Relaxed structures from a DFT study of interstitial C in CdS (F-43m)

They can include metastable forms and reference structures, such as a clean host or a free molecule. Learned potentials proposed many of the starting structures, and made any amorphous part.

A periodic cell (CCd64S64, charge -1, atomic moments summing to 0.6 μB), relaxed in r2SCAN:
129
Lattice="-11.755 0 11.755 0 11.755 11.755 -11.755 11.755 0" pbc="T T T"
Cd -3.056 3.016 0.052
Cd -0.349 0.488 0.439
Cd -5.948 8.844 2.905
Cd -5.974 2.969 3.003
Cd -0.076 3.026 3.04
Cd -3 5.902 2.969
Cd -3.196 0.096 3.18
S -4.457 4.422 4.441
S -7.375 7.356 4.412
S -10.301 10.297 4.39
S -13.283 13.27 4.479
Cd -8.816 14.649 5.843
Cd -3.017 2.959 5.944
Cd -0.081 5.842 5.854
Cd -11.767 5.909 5.86
Cd -5.925 5.905 5.909
Cd -8.833 8.845 5.872
Cd -2.941 8.851 5.927
Cd -11.772 11.754 5.862
S -10.297 7.369 7.35
S -13.24 10.293 7.35
S -10.293 13.21 7.345
S -7.381 4.416 7.372
S -4.431 7.352 7.362
S -7.34 10.286 7.356
S -16.221 13.224 7.397
S -13.261 16.151 7.374
Cd -11.754 2.968 8.824
Cd -8.828 5.916 8.833
Cd -2.985 5.869 8.847
Cd -11.771 8.83 8.823
Cd -5.858 8.843 8.85
Cd -14.721 11.752 8.829
Cd -8.817 11.753 8.819
Cd -5.822 14.61 8.799
Cd -11.761 14.69 8.82
Cd -5.962 2.919 8.869
S -13.197 19.051 10.212
S -10.302 4.449 10.306
S -13.243 7.356 10.293
S -7.339 7.361 10.306
S -16.196 10.276 10.282
S -10.287 10.282 10.298
S -4.361 10.28 10.313
S -19.193 13.192 10.295
S -13.232 13.212 10.29
S -7.33 13.199 10.294
S -16.201 16.134 10.303
S -10.274 16.143 10.276
S -11.373 21.846 11.293
Cd -17.699 11.744 11.747
Cd -11.758 17.648 11.745
Cd -14.469 20.651 11.719
Cd -8.79 3.001 11.753
Cd -11.781 5.9 11.78
Cd -14.727 8.826 11.757
Cd -8.813 8.823 11.778
Cd -5.848 11.737 11.769
Cd -11.765 11.75 11.766
Cd -14.707 14.686 11.765
Cd -8.818 14.678 11.751
Cd -5.896 17.618 11.779
Cd -17.585 17.68 11.781
S -19.195 10.215 13.126
S -16.198 7.357 13.23
S -10.296 7.354 13.246
S -13.236 10.272 13.23
S -7.328 10.276 13.244
S -16.178 13.186 13.213
S -10.279 13.203 13.232
S -13.207 16.132 13.221
S -19.064 16.198 13.237
S -7.392 16.17 13.24
S -16.06 19.142 13.174
S -10.277 19.09 13.216
S -13.273 4.442 13.253
S -4.494 13.278 13.28
S -21.997 13.413 13.371
S -13.497 22.16 13.516
Cd -20.571 11.716 14.639
Cd -11.767 20.645 14.578
Cd -11.765 8.826 14.724
Cd -14.703 11.747 14.707
Cd -8.818 11.734 14.713
Cd -17.618 14.685 14.688
Cd -11.753 14.674 14.713
Cd -20.572 17.635 14.708
Cd -14.661 17.645 14.676
Cd -8.869 17.643 14.713
Cd -17.556 20.546 14.653
S -19.086 13.18 16.134
S -16.112 16.134 16.143
S -19.038 19.078 16.127
S -13.2 19.133 16.131
S -13.266 7.357 16.171
S -16.181 10.256 16.154
S -10.278 10.267 16.188
S -13.199 13.173 16.183
S -7.41 13.229 16.216
S -10.3 16.142 16.198
S -22.029 16.173 16.19
S -16.317 22.025 16.319
Cd -17.613 11.753 17.639
Cd -14.665 14.666 17.639
Cd -17.599 17.595 17.61
Cd -20.49 20.56 17.605
Cd -14.681 20.566 17.611
Cd -11.741 11.724 17.71
Cd -8.89 14.665 17.724
Cd -6.031 11.764 17.773
S -21.912 18.909 18.925
S -16.081 13.147 19.113
S -19.03 16.058 19.052
S -13.221 16.179 19.093
S -16.15 19.086 19.08
S -13.124 10.169 19.168
S -10.293 13.175 19.21
S -19.214 22.04 19.201
Cd -20.51 17.525 20.516
Cd -23.197 20.378 20.508
Cd -17.642 20.572 20.516
Cd -14.572 11.675 20.603
Cd -14.697 17.632 20.569
Cd -20.844 23.301 20.883
C -21.943 21.668 21.815
S -16.207 16.18 22.015
S -19.036 19 21.956
S -13.332 13.369 22.059
Cd -20.622 20.485 23.256

A periodic cell (CCd64S64, charge +1, atomic moments summing to 0.6 μB), relaxed in r2SCAN:
129
Lattice="-11.755 0 11.755 0 11.755 11.755 -11.755 11.755 0" pbc="T T T"
Cd -11.686 11.703 0.071
Cd -5.886 2.951 2.942
Cd -3.009 5.958 2.955
Cd -5.862 8.805 2.956
Cd -8.793 11.517 2.957
Cd -0.398 3.357 3.301
S -4.403 4.411 4.413
S -7.344 7.339 4.41
S -10.335 10.223 4.447
S -13.253 13.211 4.437
Cd -8.812 2.95 5.87
Cd -2.971 2.95 5.92
Cd -5.87 5.888 5.885
Cd -8.796 8.806 5.891
Cd -11.746 11.752 5.908
Cd -8.816 14.644 5.857
Cd -0.018 5.985 5.979
S -10.316 7.365 7.324
S -13.237 10.283 7.34
S -7.345 10.292 7.347
S -7.342 4.41 7.351
S -4.403 7.355 7.352
S -16.159 13.206 7.351
S -10.289 13.223 7.353
S -13.224 16.171 7.353
Cd -8.799 5.957 8.747
Cd -5.835 2.95 8.784
Cd -2.934 5.895 8.823
Cd -11.767 8.83 8.817
Cd -5.86 8.845 8.814
Cd -0.008 8.848 8.844
Cd -14.682 11.751 8.826
Cd -8.816 11.752 8.822
Cd -11.756 14.699 8.824
Cd -5.886 14.679 8.8
Cd -8.809 17.598 8.803
S -10.32 4.481 10.205
S -13.24 7.346 10.267
S -7.335 7.361 10.279
S -16.168 10.282 10.271
S -10.291 10.283 10.284
S -4.395 10.303 10.293
S -19.073 13.21 10.258
S -13.222 13.224 10.287
S -7.351 13.222 10.284
S -16.159 16.171 10.288
S -10.285 16.158 10.287
S -13.218 19.107 10.294
Cd -8.45 3.356 11.361
Cd -11.758 5.925 11.749
Cd -5.777 5.986 11.74
Cd -14.691 8.829 11.741
Cd -8.812 8.83 11.749
Cd -2.911 8.849 11.748
Cd -2.961 14.662 11.732
Cd -5.875 17.606 11.744
Cd -8.807 20.511 11.721
Cd -17.598 11.752 11.762
Cd -11.753 11.759 11.757
Cd -5.888 11.757 11.752
Cd -14.685 14.699 11.753
Cd -8.817 14.69 11.756
Cd -11.754 17.627 11.756
S -13.307 4.484 13.187
S -16.185 7.365 13.191
S -10.289 7.357 13.221
S -19.06 10.222 13.171
S -13.225 10.283 13.219
S -7.349 10.287 13.226
S -16.156 13.224 13.22
S -10.286 13.223 13.224
S -4.421 13.229 13.226
S -13.222 16.158 13.225
S -7.349 16.16 13.223
S -19.013 16.259 13.231
S -10.285 19.096 13.224
C -21.989 12.681 13.275
S -16.113 19.151 13.256
S -13.217 22.038 13.259
S -21.687 14.214 13.582
Cd -8.819 5.925 14.695
Cd -11.761 8.83 14.698
Cd -5.881 8.836 14.703
Cd -14.687 11.752 14.694
Cd -8.819 11.763 14.692
Cd -2.971 11.752 14.676
Cd -17.651 14.645 14.694
Cd -11.754 14.691 14.693
Cd -14.706 17.599 14.701
Cd -8.816 17.629 14.693
Cd -11.787 20.511 14.703
S -19.149 13.157 16.115
S -13.232 7.361 16.174
S -16.163 10.291 16.164
S -10.284 10.287 16.161
S -13.226 13.222 16.159
S -7.348 13.23 16.162
S -16.19 16.128 16.153
S -10.286 16.16 16.161
S -19.095 19.108 16.171
S -13.248 19.064 16.179
S -16.161 22.048 16.173
S -22.037 16.257 16.252
Cd -14.696 8.845 17.65
Cd -8.808 8.836 17.63
Cd -17.631 11.763 17.633
Cd -11.758 11.757 17.622
Cd -5.887 11.763 17.624
Cd -14.707 14.679 17.625
Cd -17.637 17.615 17.627
Cd -11.764 17.606 17.636
Cd -14.702 20.563 17.631
S -13.218 10.303 19.115
S -16.15 13.206 19.114
S -10.284 13.229 19.089
S -19.113 16.128 19.073
S -13.237 16.139 19.103
S -16.173 19.088 19.091
S -19.093 22.048 19.105
S -22.011 19.15 19.152
Cd -8.835 11.752 20.54
Cd -14.657 11.78 20.608
Cd -11.776 14.661 20.55
Cd -14.707 17.624 20.557
Cd -17.633 20.562 20.562
S -16.163 16.139 22.025
S -19.086 19.064 22.015
S -22.008 22.038 22.049
S -13.15 13.202 22.116

A periodic cell (CCd64S64, charge +3, atomic moments summing to 0.5 μB), relaxed in r2SCAN:
129
Lattice="-11.755 0 11.755 0 11.755 11.755 -11.755 11.755 0" pbc="T T T"
Cd -2.95 2.93 0.025
Cd -0.098 0.099 0.093
Cd -8.938 8.953 0.086
Cd -5.58 5.559 0.306
Cd -0.028 2.931 2.944
Cd -11.748 8.813 2.935
Cd -8.841 5.912 2.991
Cd -2.976 5.903 2.969
Cd -5.923 8.84 2.991
Cd -8.831 11.755 2.954
S -4.431 4.403 4.427
S -7.361 7.352 4.432
S -10.294 10.278 4.404
S -13.261 13.237 4.433
Cd -5.561 0.283 5.556
Cd -0.312 5.558 5.566
Cd -14.601 8.796 5.85
Cd -8.846 2.978 5.918
Cd -11.746 5.868 5.879
Cd -5.904 5.883 5.896
Cd -8.838 8.827 5.9
Cd -2.998 8.837 5.92
Cd -11.766 11.746 5.854
Cd -5.881 11.74 5.878
Cd -8.81 14.604 5.868
Cd -14.723 14.699 5.922
S -10.297 7.339 7.348
S -7.352 10.284 7.345
S -10.294 13.197 7.345
S -7.365 4.419 7.362
S -4.439 7.349 7.356
S -13.215 10.276 7.351
S -16.182 13.208 7.404
S -13.236 16.158 7.405
Cd -11.772 2.946 8.837
Cd -5.918 2.979 8.837
Cd -14.62 5.855 8.816
Cd -8.841 5.891 8.832
Cd -2.994 5.911 8.835
Cd -11.742 8.808 8.821
Cd -5.908 8.824 8.831
Cd -17.203 8.865 8.831
Cd -8.825 11.724 8.817
Cd -14.619 11.765 8.822
Cd -2.959 11.754 8.822
Cd -11.759 14.622 8.818
Cd -5.866 14.607 8.805
Cd -8.841 17.246 8.833
Cd -8.931 0.096 8.927
Cd -0.089 8.955 8.933
S -10.3 4.402 10.294
S -13.22 7.34 10.296
S -7.358 7.338 10.29
S -10.3 10.282 10.294
S -4.415 10.28 10.284
S -19.106 13.228 10.294
S -13.23 13.232 10.316
S -7.353 13.201 10.283
S -16.163 16.153 10.281
S -13.22 19.096 10.268
S -16.093 10.375 10.384
S -10.364 16.105 10.356
Cd -5.89 5.865 11.738
Cd -8.83 8.805 11.736
Cd -2.949 8.812 11.736
Cd -8.828 14.624 11.748
Cd -8.839 2.946 11.761
Cd -11.769 5.85 11.765
Cd -14.635 8.809 11.774
Cd -11.762 11.745 11.758
Cd -5.867 11.747 11.754
Cd -17.663 11.813 11.81
Cd -14.707 14.708 11.77
Cd -11.803 17.664 11.796
S -10.301 7.338 13.219
S -16.185 7.394 13.237
S -19.101 10.29 13.233
S -13.244 10.308 13.239
S -7.357 10.276 13.207
S -16.164 13.245 13.242
S -10.319 13.232 13.223
S -19.094 16.141 13.21
S -13.233 16.163 13.229
S -7.413 16.157 13.231
S -16.146 19.071 13.189
S -10.273 19.093 13.216
S -13.246 22.018 13.235
S -13.264 4.425 13.26
S -22.046 13.247 13.26
S -4.44 13.233 13.255
Cd -8.818 5.856 14.619
Cd -11.78 8.809 14.63
Cd -5.855 8.8 14.595
Cd -8.827 11.765 14.614
Cd -14.712 11.776 14.707
Cd -2.926 11.751 14.676
Cd -17.634 14.706 14.707
Cd -11.771 14.709 14.699
Cd -5.925 14.7 14.715
Cd -14.703 17.624 14.691
S -10.388 10.376 16.089
S -19.087 13.202 16.149
S -19.062 19.06 16.091
S -13.198 19.07 16.136
S -16.148 21.972 16.145
S -13.244 7.396 16.177
S -16.163 10.283 16.159
S -13.245 13.246 16.156
S -7.413 13.213 16.177
S -21.995 16.145 16.163
S -16.174 16.175 16.168
S -10.286 16.152 16.159
Cd -8.83 8.874 17.202
Cd -14.707 14.708 17.625
Cd -17.63 17.634 17.624
Cd -11.816 11.815 17.656
S -13.236 10.289 19.095
S -16.15 13.205 19.079
S -10.302 13.227 19.105
S -19.061 16.096 19.057
S -13.214 16.142 19.088
S -16.093 19.056 19.059
S -21.577 19.463 19.43
S -19.424 21.598 19.423
C -20.16 20.19 20.156
S -19.435 19.463 21.574
S -13.268 13.245 22.042
S -16.166 16.147 21.993
S -22.137 22.15 22.134

A periodic cell (CCd27S27, charge +2), relaxed in r2SCAN:
55
Lattice="-8.8163 0 8.8163 0 8.8163 8.8163 -8.8163 8.8163 0" pbc="T T T"
Cd -3.002 5.838 2.861
Cd -0.509 3.317 3.291
Cd -5.53 8.353 3.287
S -4.444 4.371 4.372
S -7.455 7.29 4.37
S -10.349 10.184 4.374
Cd -2.99 2.872 5.827
Cd -5.955 5.838 5.816
Cd -0.069 5.904 5.903
Cd -2.908 8.749 5.91
Cd -8.85 8.799 5.894
Cd -5.934 11.709 5.896
S -7.462 4.382 7.275
S -10.343 7.302 7.29
S -4.464 7.28 7.29
S -13.259 10.185 7.286
S -7.388 10.24 7.33
S -10.34 13.162 7.294
Cd -5.525 3.316 8.314
Cd -8.855 5.912 8.776
Cd -2.915 5.903 8.751
Cd -0.053 8.736 8.771
Cd -11.738 8.799 8.783
Cd -5.907 8.775 8.774
Cd -8.852 11.735 8.782
Cd -3.033 11.687 8.75
Cd -5.949 14.613 8.75
C -16.347 9.971 10.12
S -10.36 4.385 10.168
S -13.263 7.291 10.178
S -7.389 7.317 10.245
S -10.304 10.241 10.247
S -4.465 10.246 10.243
S -13.223 13.213 10.255
S -7.383 13.178 10.251
S -10.316 16.139 10.269
S -15.509 10.957 10.939
Cd -5.933 5.889 11.703
Cd -8.858 8.775 11.727
Cd -3.038 8.769 11.686
Cd -11.737 11.708 11.703
Cd -5.918 11.725 11.714
Cd -8.883 14.611 11.685
S -10.344 7.28 13.169
S -7.389 10.247 13.167
S -13.211 10.257 13.239
S -16.199 13.212 13.226
S -10.339 13.181 13.188
S -13.272 16.109 13.18
Cd -5.949 8.77 14.599
Cd -8.881 11.686 14.602
Cd -11.807 14.659 14.642
S -13.263 13.183 16.109
S -16.185 16.141 16.137
S -10.288 10.249 16.163

A periodic cell (CCd27S27, charge +1, atomic moments summing to 0.5 μB), relaxed in r2SCAN:
55
Lattice="-8.8163 0 8.8163 0 8.8163 8.8163 -8.8163 8.8163 0" pbc="T T T"
Cd -0.15 0.107 0.081
Cd -2.745 2.858 0.143
Cd -2.989 0.086 3.008
Cd -8.959 5.975 3.048
Cd -6.045 9.116 3.209
S -4.427 4.386 4.331
S -7.284 7.335 4.395
S -10.215 10.309 4.414
Cd -0.184 5.855 5.705
Cd -2.992 2.917 5.819
Cd -11.553 6.053 5.796
Cd -8.768 2.925 5.852
Cd -5.801 5.865 5.869
Cd -2.925 8.768 5.865
Cd -8.642 8.95 5.873
S -7.279 4.373 7.296
S -10.037 7.398 7.277
S -13.234 10.228 7.304
S -10.353 13.201 7.304
S -4.407 7.36 7.353
S -7.243 10.433 7.393
C -13.688 5.593 8.606
Cd -11.737 8.692 8.635
Cd -6.996 14.552 8.692
Cd -8.694 5.87 8.787
Cd -2.938 5.893 8.81
Cd -5.849 8.858 8.829
Cd -9.046 11.604 8.782
Cd -14.619 11.765 8.773
S -13.041 6.774 9.707
S -16.106 10.273 10.243
S -10.049 4.341 10.303
S -7.299 7.365 10.289
S -10.454 10.128 10.269
S -4.409 10.348 10.302
S -13.222 13.235 10.282
S -10.369 16.211 10.335
S -7.783 13.046 10.461
Cd -11.72 5.712 11.617
Cd -8.839 8.807 11.719
Cd -11.749 11.771 11.71
Cd -5.96 11.795 11.709
Cd -17.468 11.763 11.845
Cd -14.657 14.732 11.765
S -10.434 7.328 13.059
S -7.362 10.245 13.182
S -13.186 10.386 13.33
S -10.31 13.174 13.253
S -16.053 13.263 13.334
S -13.222 16.186 13.277
Cd -5.952 8.791 14.715
Cd -14.505 11.971 14.889
S -16.56 16.328 15.995
S -10.31 10.303 16.098
S -12.807 13.391 16.317

A periodic cell (CCd27S27, charge +2), relaxed in r2SCAN:
55
Lattice="-8.8163 0 8.8163 0 8.8163 8.8163 -8.8163 8.8163 0" pbc="T T T"
Cd -2.824 2.935 0.156
Cd -5.873 5.867 0.181
Cd -8.856 8.976 0.221
Cd -2.645 0.316 2.759
Cd -5.868 2.933 3.025
Cd -8.776 5.87 2.993
S -4.37 4.403 4.415
S -7.291 7.339 4.4
S -10.153 10.382 4.443
Cd -8.765 8.775 5.847
Cd -2.949 2.948 5.887
Cd -5.833 5.881 5.877
Cd -5.646 11.603 6.131
Cd -0.13 6.132 6.189
S -10.36 7.335 7.208
S -13.173 10.1 7.197
S -7.332 4.365 7.269
S -4.337 7.378 7.281
S -7.363 10.276 7.334
S -10.217 13.15 7.334
Cd -5.872 2.763 8.577
Cd -8.898 5.845 8.632
Cd -2.803 5.96 8.674
Cd -5.795 8.86 8.715
Cd -11.736 8.774 8.815
Cd -8.792 11.729 8.872
S -12.951 12.961 9.843
S -7.4 7.378 10.002
S -13.168 7.353 10.348
S -10.228 10.179 10.27
S -4.428 10.275 10.322
S -10.159 4.457 10.364
S -16.075 10.417 10.381
S -7.353 13.162 10.366
S -10.298 16.137 10.366
Cd -5.855 5.601 10.702
Cd -8.735 8.73 11.714
Cd -11.705 11.705 11.673
Cd -11.709 5.886 11.802
Cd -14.65 8.834 11.776
Cd -17.459 11.928 11.877
C -14.867 14.339 12.861
S -10.217 7.353 13.248
S -7.327 10.187 13.224
S -13.186 10.338 13.217
S -10.302 13.172 13.181
S -13.867 15.542 13.508
S -16.054 13.412 13.661
Cd -8.814 11.707 14.64
Cd -11.682 8.888 14.66
Cd -11.703 14.424 14.82
Cd -14.936 17.565 14.874
S -10.258 10.309 16.215
S -13.192 13.179 16.39
S -16.236 16.208 16.505

A periodic cell (CCd27S27, charge +4), relaxed in HSE06:
55
Lattice="-8.8163 0 8.8163 0 8.8163 8.8163 -8.8163 8.8163 0" pbc="T T T"
Cd -0.055 0.048 0.053
Cd -2.664 2.681 0.208
Cd -6.05 6.053 0.167
Cd -2.66 0.22 2.676
Cd -0.185 2.678 2.677
Cd -8.736 5.847 2.915
Cd -5.848 8.736 2.92
Cd -5.853 2.965 2.964
Cd -2.959 5.861 2.971
S -4.391 4.389 4.402
S -7.316 7.305 4.387
S -10.244 10.262 4.439
Cd -8.738 2.916 5.845
Cd -8.747 8.742 5.849
Cd -2.954 2.962 5.861
Cd -11.263 5.894 5.88
Cd -5.856 5.859 5.862
Cd -2.92 8.746 5.854
Cd -5.905 11.256 5.891
Cd -6.054 0.162 6.05
Cd -0.163 6.053 6.046
S -7.312 4.369 7.316
S -4.38 7.308 7.322
S -13.173 10.245 7.313
S -10.252 13.177 7.318
S -10.214 7.402 7.42
S -7.415 10.199 7.424
Cd -5.844 2.909 8.735
Cd -8.744 5.837 8.741
Cd -2.911 5.85 8.742
Cd -5.836 8.749 8.753
Cd -11.756 8.851 8.855
Cd -8.849 11.76 8.852
S -7.424 7.413 10.207
S -13.167 13.158 10.204
S -10.254 4.433 10.274
S -13.175 7.307 10.265
S -16.091 10.262 10.278
S -10.302 10.297 10.299
S -4.426 10.262 10.263
S -7.31 13.173 10.26
S -10.277 16.093 10.286
Cd -5.892 5.894 11.248
Cd -8.855 8.857 11.755
Cd -11.756 11.752 11.751
S -10.26 7.319 13.183
S -13.171 10.203 13.171
S -7.314 10.25 13.176
S -10.206 13.158 13.165
S -15.644 13.524 13.534
S -13.536 15.614 13.523
C -14.258 14.239 14.245
S -13.549 13.527 15.629
S -10.276 10.272 16.099
S -16.235 16.23 16.238

A periodic cell (CCd27S27, charge +3, net moment 1 μB), relaxed in HSE06:
55
Lattice="-8.8163 0 8.8163 0 8.8163 8.8163 -8.8163 8.8163 0" pbc="T T T"
Cd -0.03 0.029 0.03
Cd -5.976 5.977 0.062
Cd -2.692 2.708 0.191
Cd -2.681 0.205 2.694
Cd -0.174 2.706 2.702
Cd -8.74 5.847 2.912
Cd -5.853 8.738 2.916
Cd -5.881 2.968 2.969
Cd -2.967 5.893 2.973
S -4.391 4.388 4.399
S -7.322 7.31 4.394
S -10.253 10.268 4.443
Cd -8.737 2.906 5.848
Cd -2.962 2.966 5.887
Cd -11.345 5.874 5.869
Cd -5.857 5.858 5.862
Cd -2.916 8.745 5.857
Cd -8.753 8.75 5.863
Cd -5.884 11.347 5.876
Cd -5.965 0.049 5.961
Cd -0.064 5.978 5.975
S -7.319 4.373 7.323
S -4.386 7.312 7.328
S -13.19 10.239 7.308
S -10.25 13.188 7.317
S -10.23 7.385 7.401
S -7.394 10.22 7.402
Cd -5.846 2.902 8.735
Cd -2.909 5.848 8.745
Cd -8.749 5.853 8.749
Cd -11.762 8.846 8.847
Cd -5.851 8.756 8.757
Cd -8.844 11.763 8.847
S -7.402 7.394 10.226
S -13.17 13.155 10.2
S -10.264 4.441 10.279
S -13.195 7.307 10.258
S -16.106 10.269 10.284
S -10.295 10.289 10.294
S -4.432 10.268 10.269
S -7.31 13.187 10.257
S -10.279 16.103 10.286
Cd -5.877 5.875 11.335
Cd -8.847 8.85 11.761
Cd -11.758 11.751 11.755
S -10.255 7.316 13.2
S -13.173 10.194 13.174
S -7.309 10.244 13.193
S -10.2 13.155 13.169
S -13.539 15.672 13.532
S -15.695 13.544 13.551
C -14.279 14.272 14.269
S -13.56 13.547 15.686
S -10.282 10.275 16.113
S -16.225 16.225 16.226

A periodic cell (CCd27S27, charge +2), relaxed in HSE06:
55
Lattice="-8.8163 0 8.8163 0 8.8163 8.8163 -8.8163 8.8163 0" pbc="T T T"
Cd -6.125 6.187 0.133
Cd -0.307 2.759 2.648
Cd -2.937 0.15 2.829
Cd -5.957 8.689 2.812
Cd -5.886 2.994 2.892
Cd -2.945 5.89 2.945
S -7.38 7.281 4.34
S -4.403 4.411 4.372
S -10.277 10.314 4.415
Cd -11.593 6.137 5.641
Cd -5.88 5.876 5.833
Cd -8.851 8.727 5.795
Cd -5.615 10.708 5.846
Cd -5.86 0.183 5.871
Cd -2.924 3.025 5.864
Cd -2.77 8.591 5.874
Cd -8.767 14.885 6.122
S -7.345 4.395 7.298
S -4.373 7.269 7.33
S -10.193 13.221 7.335
S -10.276 7.335 7.355
S -7.374 10.006 7.389
S -13.167 10.363 7.354
Cd -8.729 11.709 8.738
Cd -8.967 0.207 8.849
Cd -5.867 2.997 8.778
Cd -8.774 5.858 8.763
Cd -11.726 8.874 8.79
Cd -11.705 14.651 8.811
Cd -5.846 8.643 8.888
S -10.378 4.435 10.16
S -13.159 7.335 10.227
S -10.188 10.263 10.234
S -4.462 10.35 10.169
S -7.359 13.246 10.214
S -7.33 7.213 10.35
S -16.147 10.351 10.295
S -13.173 13.182 10.3
S -10.313 16.211 10.26
Cd -8.765 8.816 11.734
Cd -11.7 11.677 11.703
Cd -8.879 14.669 11.679
Cd -14.418 14.83 11.686
S -12.969 9.852 12.964
S -10.121 7.207 13.179
S -7.355 10.342 13.172
S -10.338 13.221 13.178
S -13.183 16.37 13.19
S -15.54 13.523 13.876
Cd -8.832 11.788 14.643
C -14.351 12.858 14.876
S -10.409 10.37 16.077
S -13.406 13.646 16.053
S -16.204 16.481 16.236
Cd -11.908 11.859 17.477

A periodic cell (CCd27S27, charge +1, net moment 1 μB), relaxed in HSE06:
55
Lattice="-8.8163 0 8.8163 0 8.8163 8.8163 -8.8163 8.8163 0" pbc="T T T"
Cd -8.778 8.745 0.043
Cd -3.014 5.889 2.927
Cd -5.886 8.563 2.928
Cd -0.434 3.306 3.258
S -4.436 4.357 4.381
S -7.443 7.259 4.388
S -10.342 10.221 4.391
Cd -5.889 5.889 5.804
Cd -5.921 11.659 5.815
Cd -2.968 2.898 5.851
Cd -0.05 5.922 5.922
Cd -8.847 8.774 5.873
Cd -2.952 8.805 5.866
S -7.419 4.42 7.24
S -10.337 7.29 7.293
S -4.433 7.311 7.312
S -13.243 10.219 7.293
S -7.389 10.231 7.316
S -10.32 13.183 7.317
Cd -5.556 3.305 8.389
Cd -5.902 14.583 8.743
Cd -8.853 5.875 8.779
Cd -2.897 5.923 8.772
Cd -11.758 8.772 8.785
Cd -5.916 8.775 8.777
Cd -8.85 11.717 8.783
Cd -2.99 11.673 8.761
S -10.396 4.422 10.211
S -13.245 7.257 10.187
S -7.387 7.301 10.248
S -10.317 10.232 10.245
S -7.384 13.17 10.25
C -16.141 9.712 10.309
S -4.456 10.236 10.251
S -13.186 13.255 10.258
S -10.293 16.131 10.297
S -15.833 11.24 10.622
Cd -5.919 5.876 11.719
Cd -8.857 8.775 11.718
Cd -3.01 8.774 11.705
Cd -11.818 11.659 11.715
Cd -5.916 11.722 11.718
Cd -8.888 14.584 11.733
S -10.322 7.311 13.201
S -13.291 10.169 13.159
S -7.382 10.236 13.178
S -10.355 13.121 13.194
S -13.254 16.114 13.198
S -16.197 13.253 13.265
Cd -5.931 8.773 14.627
Cd -8.87 11.673 14.646
Cd -11.798 14.629 14.651
S -13.257 13.121 16.091
S -10.258 10.202 16.192
S -16.157 16.131 16.158

A periodic cell (CCd27S27, net moment 2 μB), relaxed in HSE06:
55
Lattice="-8.8163 0 8.8163 0 8.8163 8.8163 -8.8163 8.8163 0" pbc="T T T"
Cd -0.219 2.726 2.751
Cd -5.817 2.95 2.929
Cd -8.766 5.885 2.932
S -4.349 4.408 4.402
S -7.289 7.346 4.397
S -10.35 10.183 4.423
Cd -8.754 2.946 5.869
Cd -11.634 5.92 5.889
Cd -5.818 5.89 5.865
Cd -14.639 8.812 5.864
Cd -8.715 8.877 5.865
Cd -11.74 11.742 5.888
Cd -0.244 6.09 6.108
S -7.277 4.402 7.335
S -4.367 7.361 7.341
S -7.208 10.344 7.286
S -10.156 7.377 7.354
S -13.19 10.256 7.363
S -10.364 13.207 7.446
Cd -11.698 2.924 8.804
Cd -14.637 5.875 8.824
Cd -8.706 5.902 8.818
Cd -17.557 8.823 8.824
Cd -11.679 8.814 8.807
Cd -5.857 8.837 8.804
Cd -14.636 11.767 8.81
Cd -8.72 11.774 8.752
Cd -2.96 5.917 8.87
S -10.261 4.443 10.231
S -10.158 10.263 10.239
S -7.224 7.304 10.325
S -13.172 7.355 10.275
S -16.107 10.285 10.295
S -4.36 10.286 10.27
S -13.143 13.178 10.274
S -7.291 13.224 10.281
S -10.224 16.167 10.275
Cd -11.712 5.888 11.748
Cd -8.712 8.813 11.736
Cd -11.629 11.737 11.699
Cd -11.765 17.582 11.72
Cd -14.633 8.817 11.762
Cd -14.548 14.64 11.802
S -10.279 7.41 13.192
S -13.097 10.254 13.165
S -7.277 10.286 13.224
C -15.401 13.244 13.237
S -10.218 13.217 13.218
S -13.137 16.167 13.263
S -17.008 12.949 13.526
Cd -14.41 11.814 14.647
Cd -11.716 8.85 14.713
S -10.208 10.277 16.17
S -13.089 13.28 16.209
S -16.113 16.156 16.171

A periodic cell (CCd27S27, charge -1, net moment 1 μB), relaxed in HSE06:
55
Lattice="-8.8163 0 8.8163 0 8.8163 8.8163 -8.8163 8.8163 0" pbc="T T T"
Cd -2.987 2.989 0.005
Cd -0.282 0.469 0.356
Cd -0.035 2.964 2.935
Cd -3.133 0.059 3.112
S -7.298 7.339 4.344
S -4.385 4.394 4.37
S -10.284 10.294 4.406
Cd -8.762 2.967 5.82
Cd -5.814 5.908 5.834
Cd -8.777 8.809 5.815
Cd -11.778 11.744 5.892
S -10.197 13.155 7.241
S -7.29 4.425 7.304
S -10.242 7.319 7.28
S -4.311 7.33 7.313
S -13.254 10.221 7.298
S -7.268 10.238 7.278
S -8.395 15.945 8.317
Cd -11.489 14.759 8.728
Cd -5.771 2.997 8.763
Cd -8.771 5.889 8.774
Cd -11.746 8.791 8.754
Cd -5.803 8.796 8.774
Cd -8.765 11.731 8.756
S -13.231 7.243 10.142
S -10.263 4.414 10.242
S -7.27 7.313 10.243
S -10.204 10.193 10.223
S -13.048 13.231 10.184
S -7.301 13.189 10.225
S -4.429 10.311 10.286
S -16.042 10.415 10.336
S -10.475 16.255 10.5
Cd -14.631 8.75 11.641
Cd -8.772 14.748 11.601
Cd -11.742 5.911 11.719
Cd -11.666 11.712 11.675
Cd -14.542 14.666 11.652
Cd -8.747 8.774 11.762
Cd -5.933 11.752 11.776
S -15.955 13.051 13.036
S -13.069 10.14 13.118
S -10.204 13.213 13.122
S -10.145 7.206 13.208
S -7.301 10.216 13.275
S -13.309 16.133 13.302
Cd -14.561 11.603 14.568
Cd -17.278 14.512 14.587
Cd -11.685 14.679 14.573
Cd -11.583 8.725 14.656
Cd -14.925 17.402 14.96
C -16.027 15.784 15.899
S -13.137 13.133 16.003
S -10.326 10.4 16.114
Cd -14.701 14.611 17.333
